Relaxed structures from a DFT study of W on B's site in BP (F-43m)

They can include metastable forms and reference structures, such as a clean host or a free molecule. Learned potentials proposed many of the starting structures, and made any amorphous part.

A periodic cell (B26P27W, charge +3), relaxed in r2SCAN:
54
Lattice="-6.8043 0 6.8043 0 6.8043 6.8043 -6.8043 6.8043 0" pbc="T T T"
B -4.553 4.555 0.029
W -0.441 0.453 0.492
B -4.519 2.262 2.267
B -6.752 4.455 2.316
B -2.261 4.517 2.269
B -4.451 6.746 2.322
P -3.392 3.391 3.386
P -5.66 5.659 3.402
P -7.909 7.911 3.409
B -6.759 2.306 4.469
B -2.259 2.261 4.509
B -9.063 4.536 4.536
B -4.526 4.522 4.523
B -6.782 6.784 4.537
B -2.307 6.751 4.47
B -4.535 9.065 4.538
B -4.56 0.03 4.559
B -0.023 4.563 4.56
P -3.414 5.662 5.65
P -10.172 7.922 5.645
P -7.918 10.174 5.644
P -5.666 3.411 5.651
P -7.927 5.663 5.658
P -5.662 7.927 5.658
B -4.458 2.322 6.729
B -2.318 4.46 6.727
B -6.787 4.535 6.79
B -9.053 6.795 6.797
B -4.534 6.788 6.79
B -6.794 9.053 6.796
B -2.273 9.075 6.801
P -7.919 3.418 7.913
P -10.173 5.655 7.918
P -5.665 5.666 7.922
P -7.924 7.926 7.92
P -3.418 7.922 7.912
P -5.655 10.176 7.918
P -10.2 10.204 7.951
P -12.132 8.09 8.087
P -8.086 12.142 8.075
B -4.54 4.543 9.069
B -6.795 6.796 9.057
B -2.267 6.8 9.067
B -13.598 9.073 9.072
B -9.052 9.056 9.064
P -7.922 5.658 10.175
P -10.192 7.944 10.206
P -5.659 7.927 10.176
P -12.452 10.233 10.226
P -7.939 10.196 10.203
P -10.23 12.456 10.226
P -8.059 8.054 12.181
P -10.225 10.228 12.448
P -12.557 12.567 12.543

A periodic cell (B26P27W, charge +1, atomic moments summing to 1.7 μB), relaxed in r2SCAN:
54
Lattice="-6.8043 0 6.8043 0 6.8043 6.8043 -6.8043 6.8043 0" pbc="T T T"
W -6.804 6.805 0.136
B -2.311 0.023 2.309
B -4.536 2.271 2.266
B -0.015 2.316 2.31
B -6.788 4.491 2.31
B -4.492 6.783 2.309
P -3.401 3.403 3.394
P -5.675 5.674 3.404
P -7.933 7.937 3.404
B -4.512 0.017 4.508
B -6.794 2.29 4.51
B -2.265 2.27 4.536
B -9.069 4.539 4.54
B -4.538 4.537 4.536
B -0.009 4.516 4.51
B -6.804 6.805 4.539
B -2.291 6.789 4.508
B -4.538 9.072 4.54
P -5.678 3.411 5.661
P -7.937 5.672 5.664
P -3.412 5.677 5.66
P -10.195 7.934 5.66
P -5.67 7.939 5.664
P -7.93 10.2 5.662
B -4.501 2.304 6.772
B -6.804 4.541 6.804
B -2.302 4.502 6.772
B -9.069 6.805 6.804
B -4.539 6.806 6.804
B -6.804 9.07 6.804
P -7.937 3.41 7.924
P -10.197 5.669 7.924
P -5.671 5.674 7.93
P -7.936 7.937 7.93
P -3.41 7.942 7.924
P -10.206 10.207 7.933
P -5.67 10.2 7.924
P -12.271 8.139 8.123
P -8.14 12.276 8.123
B -9.072 4.536 9.07
B -4.542 4.544 9.073
B -6.803 6.805 9.069
B -9.065 9.066 9.073
P -7.937 5.671 10.189
P -10.195 7.933 10.211
P -5.67 7.94 10.189
P -12.48 10.221 10.211
P -7.932 10.194 10.211
P -10.217 12.482 10.211
P -8.062 8.056 12.323
P -12.35 12.359 12.324
P -10.206 10.208 12.467
B -9.101 9.103 13.603
B -11.31 11.312 13.603

A periodic cell (B26P27W, charge -1), relaxed in r2SCAN:
54
Lattice="-6.8043 0 6.8043 0 6.8043 6.8043 -6.8043 6.8043 0" pbc="T T T"
B -6.795 4.5 2.299
B -9.092 6.801 2.299
B -4.501 6.794 2.299
B -6.797 9.096 2.299
P -3.394 3.396 3.396
P -5.666 5.667 3.392
P -7.926 7.929 3.392
B -4.532 4.535 4.542
B -6.796 6.798 4.533
B -9.06 9.061 4.541
P -5.669 3.391 5.662
P -7.932 5.663 5.66
P -3.388 5.67 5.663
P -10.204 7.926 5.663
P -5.661 7.933 5.66
P -7.923 10.204 5.661
B -6.797 4.528 6.803
B -9.068 6.797 6.803
B -4.525 6.799 6.803
B -11.311 9.089 6.8
B -6.795 9.068 6.803
B -9.086 11.31 6.8
P -7.929 3.391 7.922
P -10.204 5.663 7.923
P -5.662 5.665 7.93
P -7.931 7.932 7.929
P -3.388 7.932 7.923
P -10.198 10.2 7.908
P -5.663 10.205 7.923
P -12.344 8.057 8.072
P -8.053 12.343 8.072
B -9.061 4.533 9.069
B -6.796 6.798 9.074
B -9.064 9.066 9.067
B -4.531 9.063 9.069
B -11.332 11.334 9.067
P -7.926 5.666 10.203
P -10.196 7.919 10.193
P -5.666 7.93 10.203
P -12.477 10.202 10.192
P -7.92 10.198 10.192
P -10.201 12.48 10.194
B -9.095 6.806 11.309
B -11.332 9.066 11.334
B -6.807 9.101 11.307
B -13.59 11.299 11.307
B -9.064 11.334 11.334
B -11.302 13.594 11.309
P -8.073 8.079 12.328
P -12.323 12.32 12.328
P -10.198 10.2 12.467
B -9.104 9.107 13.587
B -11.293 11.293 13.588
W -13.6 13.602 13.596

A periodic cell (B26P27W, charge +2, atomic moments summing to 0.8 μB), relaxed in r2SCAN:
54
Lattice="-6.8043 0 6.8043 0 6.8043 6.8043 -6.8043 6.8043 0" pbc="T T T"
B -4.586 4.589 0.021
W -0.462 0.462 0.52
B -4.51 2.258 2.258
B -6.755 4.441 2.332
B -2.258 4.516 2.26
B -4.443 6.755 2.337
P -3.387 3.39 3.382
P -5.655 5.655 3.407
P -7.914 7.914 3.413
B -6.765 2.294 4.472
B -2.261 2.263 4.519
B -9.076 4.546 4.541
B -4.518 4.52 4.531
B -6.784 6.786 4.539
B -2.293 6.766 4.477
B -4.544 9.079 4.541
B -4.573 0.027 4.567
B -0.023 4.572 4.565
P -5.663 3.404 5.654
P -7.932 5.667 5.66
P -3.401 5.665 5.655
P -10.183 7.928 5.652
P -5.663 7.932 5.66
P -7.923 10.184 5.651
B -4.465 2.321 6.757
B -6.787 4.536 6.789
B -2.312 4.469 6.756
B -9.058 6.8 6.802
B -4.531 6.789 6.789
B -6.796 9.059 6.802
P -7.925 3.411 7.895
P -10.182 5.658 7.923
P -5.665 5.668 7.923
P -7.929 7.932 7.927
P -3.402 7.925 7.895
P -5.654 10.183 7.924
P -10.203 10.209 7.955
P -12.141 8.06 8.093
P -8.059 12.142 8.099
B -4.544 4.546 9.077
B -6.795 6.8 9.059
B -13.596 9.076 9.075
B -9.056 9.061 9.076
B -9.078 13.59 9.079
P -7.928 5.66 10.177
P -10.191 7.945 10.22
P -5.656 7.934 10.175
P -12.468 10.236 10.225
P -7.938 10.195 10.218
P -10.24 12.472 10.232
P -8.072 8.082 12.197
P -10.26 10.264 12.458
P -12.573 12.583 12.559
B -9.107 9.113 13.549

A periodic cell (B26P27W, charge +2, atomic moments summing to 0.9 μB), relaxed in r2SCAN:
54
Lattice="-6.8043 0 6.8043 0 6.8043 6.8043 -6.8043 6.8043 0" pbc="T T T"
W -0.429 0.34 0.526
B -0.046 2.23 2.275
B -2.312 4.481 2.287
B -4.49 6.714 2.372
P -3.445 3.353 3.406
P -5.717 5.618 3.431
P -7.969 7.873 3.418
B -2.313 2.221 4.533
B -2.339 6.73 4.524
B -4.578 4.482 4.554
B -0.077 4.527 4.582
B -6.843 6.751 4.559
B -4.601 9.042 4.564
P -5.726 3.366 5.68
P -7.989 5.631 5.682
P -3.463 5.628 5.68
P -10.233 7.887 5.668
P -5.724 7.896 5.684
P -7.98 10.142 5.67
B -4.516 2.282 6.766
B -2.372 4.425 6.767
B -6.848 4.501 6.813
B -9.115 6.762 6.825
B -4.593 6.755 6.815
B -6.856 9.021 6.825
B -2.383 9.094 6.775
B -4.64 11.352 6.849
P -7.991 3.374 7.916
P -10.237 5.621 7.948
P -5.726 5.632 7.949
P -3.467 7.9 7.917
P -5.717 10.145 7.949
P -7.987 7.893 7.951
P -10.257 10.168 7.977
P -12.167 8.039 8.126
P -8.14 12.087 8.127
B -4.603 4.505 9.098
B -6.856 6.762 9.088
B -2.333 6.758 9.084
B -9.112 9.02 9.104
B -4.576 9.026 9.091
B -6.818 11.204 9.167
P -7.987 5.626 10.208
P -5.722 7.896 10.206
P -12.528 10.191 10.244
P -10.292 12.433 10.245
P -10.236 7.903 10.259
P -7.996 10.147 10.255
B -6.832 9.05 11.323
B -4.622 6.792 11.386
B -9.136 11.313 11.368
P -8.138 8.044 12.279
P -10.327 10.236 12.482
P -12.61 12.526 12.57

A periodic cell (B26P27W, charge +2, atomic moments summing to 0.8 μB), relaxed in r2SCAN:
54
Lattice="-6.8043 0 6.8043 0 6.8043 6.8043 -6.8043 6.8043 0" pbc="T T T"
B -4.548 4.526 0.024
W -0.265 0.322 0.308
B -2.265 4.493 2.261
B -4.466 6.734 2.316
B -6.801 9.055 2.295
P -3.398 3.371 3.388
P -5.672 5.646 3.4
P -7.932 7.887 3.411
B -4.533 4.509 4.525
B -0.028 4.533 4.55
B -2.318 6.737 4.464
B -6.795 6.771 4.541
B -9.067 9.048 4.524
B -4.543 9.048 4.542
P -5.677 3.395 5.651
P -7.939 5.646 5.663
P -3.416 5.65 5.654
P -10.19 7.913 5.65
P -5.672 7.913 5.665
P -7.935 10.172 5.656
B -4.469 2.31 6.748
B -6.801 4.513 6.796
B -2.304 4.478 6.757
B -9.067 6.782 6.799
B -4.541 6.774 6.798
B -6.805 9.046 6.8
B -2.272 9.034 6.808
P -7.92 3.376 7.918
P -10.183 5.637 7.923
P -5.676 5.648 7.925
P -7.937 7.915 7.922
P -3.416 7.891 7.932
P -10.204 10.21 7.945
P -5.673 10.173 7.926
P -12.145 8.106 8.111
P -8.121 12.224 8.101
B -6.807 6.782 9.058
B -9.065 9.051 9.063
B -4.53 9.052 9.064
B -11.36 11.331 9.084
B -6.781 11.275 9.102
B -9.129 13.569 9.131
P -7.935 5.637 10.172
P -10.203 7.924 10.202
P -5.669 7.919 10.173
P -12.476 10.211 10.232
P -7.945 10.201 10.188
P -10.263 12.454 10.252
B -6.779 9.11 11.257
B -9.079 11.324 11.346
B -4.57 6.813 11.361
P -8.075 8.05 12.148
P -10.221 10.196 12.458
P -12.527 12.513 12.48

A periodic cell (B26P27W, charge -1), relaxed in r2SCAN:
54
Lattice="-6.8043 0 6.8043 0 6.8043 6.8043 -6.8043 6.8043 0" pbc="T T T"
B -4.484 2.27 2.281
B -6.773 4.49 2.309
B -9.041 6.797 2.3
P -3.362 3.429 3.39
P -5.656 5.68 3.366
P -7.909 7.958 3.385
B -2.422 6.702 4.363
B -9.025 4.53 4.55
B -4.527 4.558 4.504
B -11.259 6.812 4.534
B -6.772 6.823 4.531
B -9.041 9.084 4.524
B -6.723 2.269 4.609
P -5.617 3.457 5.644
P -3.498 5.705 5.633
P -7.905 5.691 5.663
W -1.063 5.801 5.696
P -5.629 7.944 5.673
P -10.171 7.973 5.658
P -7.907 10.097 5.687
B -8.987 2.278 6.844
B -4.507 2.317 6.782
B -11.277 4.51 6.798
B -6.767 4.572 6.81
B -9.041 6.828 6.801
B -4.51 6.829 6.826
B -6.745 9.059 6.825
B -9.061 11.254 6.892
P -12.558 8.074 7.807
P -10.2 5.687 7.908
P -5.628 5.697 7.944
P -3.34 7.936 7.945
P -7.897 7.954 7.938
P -5.625 10.205 7.94
P -7.928 3.465 7.952
P -10.201 10.206 7.954
P -7.939 12.407 8.066
B -11.403 6.827 8.974
B -6.795 2.319 9.073
B -9.063 4.572 9.052
B -6.753 6.844 9.063
B -9.041 9.073 9.08
B -11.307 11.359 9.089
P -7.907 5.714 10.074
P -10.233 7.947 10.14
P -5.618 7.943 10.229
P -12.442 10.203 10.19
P -10.158 12.482 10.217
P -7.895 10.162 10.253
B -11.303 9.075 11.344
B -13.487 11.326 11.289
P -12.296 12.447 12.427
P -10.13 10.173 12.476
P -7.569 8.043 12.819

A periodic cell (B63P64W, atomic moments summing to 0.8 μB), relaxed in r2SCAN:
128
Lattice="-9.0723 0 9.0723 0 9.0723 9.0723 -9.0723 9.0723 0" pbc="T T T"
B -4.531 4.531 0.001
B -2.318 0.009 2.309
B -0.007 2.316 2.311
B -2.267 4.537 2.269
B -9.061 6.757 2.305
B -4.532 6.802 2.269
P -3.401 3.402 3.402
P -5.671 5.671 3.402
P -7.938 7.944 3.402
P -10.204 10.206 3.403
B -4.537 0.004 4.538
B -9.069 4.535 4.535
B -4.536 4.534 4.538
B -0.004 4.537 4.54
B -11.339 6.803 4.536
B -6.806 6.805 4.535
B -2.266 6.805 4.539
B -9.072 9.071 4.535
B -4.535 9.071 4.538
B -11.338 11.337 4.537
B -6.803 11.339 4.536
P -5.671 3.402 5.672
P -7.937 5.673 5.67
P -3.401 5.672 5.673
P -10.206 7.939 5.668
P -5.672 7.94 5.67
P -12.472 10.209 5.672
P -7.938 10.209 5.669
P -10.207 12.475 5.672
B -9.067 2.317 6.763
B -11.341 4.541 6.803
B -6.804 4.537 6.806
B -13.6 6.8 6.804
B -9.072 6.804 6.804
B -4.54 6.803 6.806
B -15.827 9.081 6.767
B -11.338 9.071 6.804
B -6.806 9.071 6.804
B -2.32 9.072 6.765
B -13.606 11.339 6.808
B -9.072 11.338 6.805
B -4.541 11.341 6.803
B -11.34 13.605 6.808
B -6.801 13.602 6.805
B -9.083 15.829 6.77
P -7.937 3.412 7.942
P -10.206 5.674 7.937
P -5.673 5.673 7.938
P -12.47 7.939 7.937
P -7.939 7.94 7.938
P -3.414 7.94 7.942
P -14.733 10.211 7.946
P -10.206 10.208 7.938
P -5.674 10.209 7.937
P -12.474 12.475 7.939
P -7.938 12.474 7.937
P -10.21 14.736 7.947
B -9.072 4.541 9.073
B -4.54 4.532 9.071
B -15.815 6.745 9.072
B -2.327 6.748 9.075
B -11.338 6.804 9.073
B -6.806 6.804 9.073
B -13.6 9.071 9.073
B -9.072 9.071 9.073
B -4.544 9.071 9.073
B -11.339 11.338 9.073
B -6.805 11.339 9.073
B -15.827 11.389 9.078
B -9.073 13.601 9.074
W -9.069 18.122 9.076
P -10.209 3.413 10.202
P -12.472 5.672 10.206
P -7.938 5.674 10.209
P -14.73 7.939 10.203
P -10.206 7.94 10.207
P -5.674 7.939 10.209
P -12.471 10.209 10.209
P -7.939 10.208 10.207
P -3.412 10.212 10.2
P -14.718 12.502 10.209
P -10.207 12.474 10.209
P -5.67 12.475 10.206
P -12.509 14.713 10.208
P -7.935 14.734 10.199
P -16.862 10.365 10.364
P -10.376 16.85 10.364
B -6.803 4.54 11.344
B -9.073 6.805 11.343
B -4.544 6.801 11.344
B -11.338 9.071 11.343
B -6.806 9.071 11.343
B -13.604 11.34 11.344
B -9.072 11.338 11.343
B -4.538 11.34 11.34
B -11.342 13.604 11.343
B -6.803 13.604 11.34
B -15.824 9.071 11.383
P -10.207 5.674 12.476
P -12.473 7.94 12.476
P -7.938 7.939 12.477
P -14.717 10.204 12.495
P -10.207 10.208 12.477
P -5.672 10.209 12.474
P -17.013 12.502 12.497
P -12.474 12.476 12.475
P -7.937 12.474 12.474
P -14.744 14.745 12.476
P -10.201 14.721 12.493
P -12.501 17.014 12.497
B -9.072 9.071 13.612
B -11.342 11.34 13.609
B -6.805 11.337 13.61
B -13.608 13.608 13.61
B -15.876 15.874 13.61
P -10.207 7.944 14.744
P -12.498 10.206 14.723
P -7.941 10.206 14.743
P -14.744 12.475 14.741
P -10.205 12.501 14.721
P -17.013 14.721 14.725
P -12.471 14.746 14.74
P -14.717 17.013 14.722
P -10.355 10.363 16.856
P -16.839 16.845 16.853
P -12.498 12.5 17.009
P -14.708 14.713 17.011
B -11.389 11.388 18.141

A periodic cell (B63P64W, charge +1, atomic moments summing to 1.6 μB), relaxed in r2SCAN:
128
Lattice="-9.0723 0 9.0723 0 9.0723 9.0723 -9.0723 9.0723 0" pbc="T T T"
B -2.315 2.315 0.013
B -4.536 4.537 0.008
B -6.756 6.756 0.013
B -2.318 0.011 2.319
B -4.54 2.27 2.271
B -0.011 2.317 2.318
B -6.803 4.532 2.271
B -2.27 4.54 2.271
B -9.062 6.756 2.318
B -4.532 6.803 2.271
B -6.757 9.063 2.316
P -3.402 3.403 3.402
P -5.671 5.671 3.403
P -7.938 7.939 3.416
P -10.206 10.207 3.417
B -4.537 0.008 4.537
B -6.803 2.271 4.533
B -2.27 2.27 4.541
B -9.066 4.536 4.538
B -4.537 4.536 4.537
B -0.007 4.538 4.537
B -11.341 6.803 4.543
B -6.803 6.803 4.541
B -2.271 6.803 4.533
B -9.072 9.072 4.544
B -4.535 9.068 4.538
B -6.803 11.34 4.541
P -5.671 3.403 5.671
P -7.938 5.672 5.672
P -3.403 5.671 5.671
P -10.207 7.938 5.675
P -5.67 7.94 5.671
P -12.473 10.208 5.673
P -7.937 10.208 5.674
P -10.206 12.474 5.672
B -6.755 0.012 6.755
B -9.061 2.315 6.758
B -4.533 2.271 6.803
B -11.339 4.54 6.806
B -6.803 4.54 6.803
B -2.271 4.532 6.802
B -13.603 6.803 6.806
B -9.07 6.805 6.806
B -4.54 6.803 6.803
B -0.013 6.756 6.756
B -11.339 9.074 6.806
B -6.805 9.071 6.805
B -2.314 9.063 6.76
B -9.074 11.34 6.805
B -4.539 11.34 6.806
B -6.803 13.603 6.805
P -7.938 3.416 7.939
P -10.206 5.675 7.939
P -5.671 5.673 7.938
P -12.47 7.938 7.939
P -7.939 7.94 7.94
P -3.415 7.939 7.938
P -14.729 10.207 7.939
P -10.206 10.207 7.94
P -5.674 10.207 7.938
P -12.473 12.474 7.939
P -7.938 12.471 7.938
P -10.207 14.728 7.939
B -6.755 2.317 9.062
B -9.072 4.543 9.073
B -4.536 4.537 9.065
B -11.339 6.805 9.075
B -6.805 6.805 9.072
B -2.318 6.755 9.062
B -13.601 9.073 9.073
B -9.072 9.072 9.073
B -4.543 9.072 9.073
B -11.34 11.34 9.072
B -6.805 11.34 9.074
B -9.073 13.601 9.073
W -9.073 18.134 9.069
P -10.206 3.416 10.207
P -12.474 5.672 10.208
P -7.937 5.674 10.208
P -14.729 7.939 10.207
P -10.205 7.94 10.207
P -5.674 7.937 10.208
P -12.471 10.208 10.208
P -7.939 10.206 10.206
P -3.416 10.206 10.207
P -14.715 12.502 10.207
P -10.208 12.471 10.208
P -5.672 12.474 10.207
P -12.501 14.716 10.209
P -7.939 14.729 10.207
P -16.844 10.376 10.374
P -10.379 16.841 10.378
B -6.804 4.54 11.341
B -9.074 6.805 11.34
B -4.542 6.803 11.341
B -11.34 9.071 11.341
B -6.805 9.073 11.34
B -13.604 11.341 11.342
B -9.071 11.34 11.34
B -11.341 13.603 11.342
P -10.207 5.672 12.474
P -12.474 7.94 12.475
P -7.938 7.938 12.471
P -14.716 10.206 12.501
P -10.207 10.207 12.472
P -5.672 10.208 12.474
P -17.01 12.502 12.503
P -12.474 12.473 12.476
P -7.94 12.474 12.474
P -14.743 14.742 12.476
P -10.208 14.716 12.502
P -12.503 17.008 12.503
B -6.805 6.804 13.604
B -9.073 9.072 13.603
B -11.34 11.34 13.606
B -13.608 13.608 13.61
P -10.208 7.939 14.729
P -12.498 10.206 14.72
P -7.939 10.207 14.729
P -14.742 12.473 14.744
P -10.206 12.5 14.718
P -17.009 14.717 14.718
P -12.474 14.741 14.745
P -14.715 17.008 14.716
P -10.37 10.373 16.849
P -16.838 16.838 16.838
P -12.5 12.5 17.012
P -14.717 14.717 17.01

A periodic cell (B63P64W, charge -1), relaxed in r2SCAN:
128
Lattice="-9.0723 0 9.0723 0 9.0723 9.0723 -9.0723 9.0723 0" pbc="T T T"
W -9.071 9.067 0.005
P -3.4 3.4 3.399
P -5.672 5.672 3.399
P -7.942 7.941 3.4
P -10.203 10.202 3.4
B -4.536 4.537 4.535
B -11.342 6.804 4.538
B -6.808 6.809 4.534
B -9.073 9.073 4.534
B -11.337 11.337 4.534
B -6.803 11.342 4.538
P -5.672 3.4 5.671
P -7.938 5.669 5.668
P -3.4 5.672 5.671
P -10.206 7.938 5.669
P -5.67 7.938 5.668
P -12.475 10.206 5.668
P -7.939 10.206 5.669
P -10.206 12.475 5.668
B -11.342 4.539 6.802
B -6.808 4.536 6.806
B -13.605 6.804 6.801
B -9.073 6.805 6.803
B -4.536 6.808 6.806
B -11.341 9.072 6.803
B -6.804 9.073 6.803
B -13.609 11.337 6.806
B -9.072 11.341 6.803
B -4.539 11.342 6.801
B -11.337 13.609 6.806
B -6.803 13.606 6.801
P -7.941 3.401 7.941
P -10.206 5.669 7.938
P -5.669 5.669 7.937
P -12.475 7.938 7.938
P -7.938 7.938 7.937
P -3.401 7.941 7.941
P -14.744 10.203 7.94
P -10.207 10.206 7.937
P -5.669 10.206 7.938
P -12.475 12.475 7.937
P -7.938 12.475 7.938
P -10.203 14.743 7.94
B -6.756 2.317 9.075
B -9.072 4.536 9.071
B -4.536 4.537 9.075
B -11.341 6.804 9.071
B -6.804 6.804 9.072
B -13.61 9.073 9.071
B -9.072 9.073 9.072
B -4.535 9.073 9.071
B -11.341 11.341 9.072
B -6.804 11.341 9.071
B -9.072 13.61 9.071
B -11.388 15.83 9.075
P -10.202 3.401 10.201
P -12.475 5.669 10.205
P -7.939 5.669 10.205
P -14.744 7.941 10.201
P -10.207 7.938 10.206
P -5.669 7.938 10.205
P -12.475 10.205 10.205
P -7.938 10.207 10.206
P -3.401 10.202 10.202
P -14.719 12.497 10.2
P -10.206 12.475 10.205
P -5.67 12.475 10.205
P -12.497 14.719 10.201
P -7.941 14.743 10.202
P -16.866 10.353 10.348
P -10.355 16.865 10.352
B -11.337 4.536 11.335
B -6.803 4.539 11.34
B -13.609 6.808 11.335
B -9.072 6.805 11.339
B -4.539 6.803 11.34
B -11.341 9.073 11.339
B -6.804 9.072 11.339
B -13.606 11.342 11.34
B -9.073 11.341 11.34
B -4.536 11.337 11.335
B -11.342 13.606 11.341
B -6.808 13.609 11.335
B -15.832 9.077 11.384
B -18.141 11.388 11.386
B -9.078 15.83 11.386
B -11.389 18.141 11.387
P -10.206 5.669 12.474
P -12.475 7.938 12.474
P -7.939 7.938 12.474
P -14.72 10.202 12.496
P -10.206 10.206 12.474
P -5.669 10.206 12.474
P -17.015 12.497 12.497
P -12.474 12.473 12.473
P -7.938 12.475 12.474
P -14.744 14.743 12.472
P -10.203 14.719 12.496
P -12.498 17.014 12.497
B -9.069 4.537 13.607
B -11.337 6.808 13.608
B -6.803 6.803 13.604
B -13.609 9.076 13.607
B -9.072 9.073 13.608
B -11.342 11.342 13.604
B -6.808 11.337 13.607
B -13.609 13.609 13.607
B -9.076 13.609 13.607
B -13.608 18.141 13.607
P -10.203 7.941 14.742
P -12.497 10.202 14.719
P -7.941 10.202 14.742
P -14.743 12.473 14.742
P -10.202 12.498 14.718
P -17.015 14.719 14.718
P -12.474 14.743 14.742
P -14.719 17.014 14.717
B -11.387 9.076 15.829
B -6.756 9.069 15.826
B -9.076 11.389 15.828
B -18.141 15.83 15.829
P -10.351 10.354 16.863
P -16.862 16.865 16.86
P -12.498 12.498 17.013
P -14.719 14.719 17.013
B -11.388 11.388 18.14
B -13.609 13.609 18.14
B -15.83 15.831 18.139

A periodic cell (B63P64W, atomic moments summing to 0.9 μB), relaxed in r2SCAN:
128
Lattice="-9.0723 0 9.0723 0 9.0723 9.0723 -9.0723 9.0723 0" pbc="T T T"
B -2.319 2.316 0.007
B -4.536 4.537 0.002
B -6.753 6.758 0.004
B -2.318 0.001 2.318
B -4.538 2.268 2.269
B -0.007 2.314 2.318
B -6.805 4.536 2.268
B -9.066 6.761 2.317
B -6.756 9.071 2.318
P -3.401 3.401 3.403
P -5.671 5.671 3.402
P -7.939 7.941 3.411
P -10.207 10.203 3.41
B -4.535 0.001 4.536
B -9.07 4.536 4.538
B -4.536 4.537 4.537
B -0.002 4.536 4.536
B -11.341 6.804 4.542
B -6.805 6.806 4.539
B -9.073 9.073 4.54
B -4.537 9.071 4.536
B -11.341 11.34 4.539
B -6.803 11.342 4.542
P -5.671 3.401 5.672
P -7.938 5.67 5.672
P -3.401 5.671 5.672
P -10.206 7.938 5.673
P -5.67 7.938 5.672
P -12.474 10.205 5.671
P -7.938 10.206 5.673
P -10.206 12.474 5.671
B -9.065 2.313 6.759
B -11.341 4.539 6.805
B -6.805 4.538 6.807
B -13.603 6.804 6.804
B -9.072 6.804 6.806
B -4.538 6.806 6.806
B -0.006 6.759 6.756
B -15.822 9.074 6.754
B -11.34 9.073 6.805
B -6.805 9.072 6.805
B -2.319 9.071 6.756
B -13.607 11.34 6.806
B -9.073 11.341 6.805
B -4.542 11.342 6.804
B -11.34 13.609 6.807
B -6.804 13.606 6.804
P -7.939 3.406 7.942
P -10.206 5.67 7.94
P -5.67 5.67 7.94
P -12.472 7.938 7.939
P -7.938 7.938 7.939
P -3.41 7.94 7.941
P -14.735 10.203 7.94
P -10.206 10.206 7.939
P -5.672 10.206 7.939
P -12.474 12.474 7.939
P -7.939 12.474 7.94
P -10.205 14.739 7.942
B -9.072 4.537 9.074
B -4.536 4.537 9.073
B -11.339 6.805 9.073
B -6.805 6.805 9.073
B -2.316 6.762 9.072
B -13.605 9.073 9.073
B -9.072 9.073 9.073
B -4.54 9.073 9.074
B -11.34 11.341 9.073
B -6.805 11.341 9.073
B -15.827 11.386 9.071
B -9.072 13.609 9.073
W -9.066 18.134 9.067
P -10.205 3.406 10.206
P -12.474 5.67 10.207
P -7.939 5.67 10.207
P -14.735 7.941 10.206
P -10.206 7.938 10.207
P -5.672 7.938 10.207
P -12.472 10.206 10.207
P -7.938 10.206 10.207
P -3.409 10.202 10.208
P -14.717 12.497 10.206
P -10.206 12.474 10.207
P -5.671 12.473 10.208
P -12.498 14.72 10.205
P -7.939 14.739 10.206
P -16.86 10.363 10.365
P -10.359 16.86 10.364
B -11.34 4.538 11.34
B -6.804 4.539 11.341
B -13.607 6.806 11.34
B -9.073 6.805 11.341
B -4.541 6.804 11.342
B -11.34 9.072 11.341
B -6.805 9.073 11.341
B -13.603 11.342 11.342
B -9.072 11.341 11.341
B -11.341 13.606 11.342
P -10.207 5.671 12.475
P -12.474 7.938 12.475
P -7.938 7.938 12.474
P -14.717 10.206 12.5
P -10.206 10.206 12.474
P -5.67 10.205 12.476
P -17.012 12.497 12.499
P -12.473 12.474 12.475
P -7.938 12.473 12.475
P -14.743 14.742 12.474
P -10.204 14.719 12.5
P -12.499 17.011 12.501
B -11.34 6.806 13.608
B -6.803 6.804 13.604
B -9.072 9.073 13.607
B -11.342 11.342 13.605
B -6.804 11.34 13.608
B -13.608 13.609 13.609
P -10.206 7.942 14.737
P -12.501 10.206 14.717
P -7.937 10.202 14.737
P -14.743 12.474 14.744
P -10.204 12.496 14.72
P -17.012 14.718 14.718
P -12.473 14.741 14.744
P -14.714 17.011 14.716
P -16.845 16.847 16.846
P -10.367 10.367 16.855
P -12.5 12.497 17.013
P -14.717 14.718 17.013

A periodic cell (B26P27W, charge +2, net moment 1 μB), relaxed in HSE06:
54
Lattice="-6.8043 0 6.8043 0 6.8043 6.8043 -6.8043 6.8043 0" pbc="T T T"
B -4.59 4.593 0.015
W -0.431 0.442 0.538
B -4.511 2.257 2.26
B -6.752 4.438 2.336
B -2.256 4.517 2.262
B -4.438 6.75 2.345
P -3.391 3.392 3.382
P -5.661 5.659 3.406
P -7.913 7.911 3.405
B -6.766 2.286 4.483
B -2.259 2.261 4.513
B -9.076 4.547 4.538
B -4.523 4.522 4.531
B -6.786 6.788 4.541
B -2.285 6.763 4.491
B -4.544 9.079 4.539
B -4.576 0.021 4.571
B -0.017 4.574 4.568
P -10.179 7.925 5.645
P -7.92 10.179 5.644
P -5.67 3.405 5.653
P -7.934 5.668 5.659
P -3.406 5.667 5.653
P -5.664 7.934 5.66
B -4.463 2.321 6.745
B -2.309 4.47 6.743
B -6.789 4.539 6.789
B -9.058 6.801 6.802
B -4.533 6.792 6.789
B -6.798 9.058 6.802
P -7.931 3.411 7.889
P -10.181 5.657 7.921
P -5.667 5.671 7.921
P -7.929 7.931 7.926
P -3.403 7.93 7.89
P -5.654 10.181 7.921
P -10.2 10.211 7.951
P -12.122 8.071 8.099
P -8.069 12.134 8.101
B -6.797 2.27 9.066
B -4.543 4.547 9.072
B -6.796 6.8 9.061
B -9.056 9.06 9.075
B -9.078 13.595 9.071
P -7.927 5.661 10.178
P -10.183 7.945 10.228
P -5.657 7.931 10.176
P -12.469 10.235 10.219
P -7.939 10.187 10.223
P -10.24 12.475 10.228
P -8.074 8.08 12.225
P -10.266 10.272 12.456
P -12.581 12.591 12.569
B -9.119 9.123 13.55
